Relaxed structures: PdNi

Biaxial strain was applied to PdNi in the (0001) plane. Positive strain is tensile. Indices refer to the conventional cell of the ordered crystal (R-3m). On the cubic axes of the simpler crystal in which Pd and Ni aren't told apart, (0001) is of the type {111}. The atoms and the rest of the lattice relaxed, so that the only stress is the imposed one.

PdNi (R-3m), -0.75% biaxial strain in the (0001) plane, spin-polarized, relaxed in PBEsol (VASP):
{"group": "R-3m", "cell": {"a": 2.631, "c": 12.588}, "sites": [["Ni", "3b", 0, 0, 0.5], ["Pd", "3a", 0, 0, 0]]}

PdNi (R-3m), +0.75% biaxial strain in the (0001) plane, spin-polarized, relaxed in PBEsol (VASP):
{"group": "R-3m", "cell": {"a": 2.671, "c": 12.446}, "sites": [["Ni", "3b", 0, 0, 0.5], ["Pd", "3a", 0, 0, 0]]}

PdNi (R-3m), +1.5% biaxial strain in the (0001) plane, spin-polarized, relaxed in PBEsol (VASP):
{"group": "R-3m", "cell": {"a": 2.691, "c": 12.379}, "sites": [["Ni", "3b", 0, 0, 0.5], ["Pd", "3a", 0, 0, 0]]}

PdNi (R-3m), +1.5% biaxial strain in the (0001) plane, other dimensions held, spin-polarized, relaxed in PBEsol (VASP):
{"group": "R-3m", "cell": {"a": 2.691, "c": 12.516}, "sites": [["Ni", "3b", 0, 0, 0.5], ["Pd", "3a", 0, 0, 0]]}
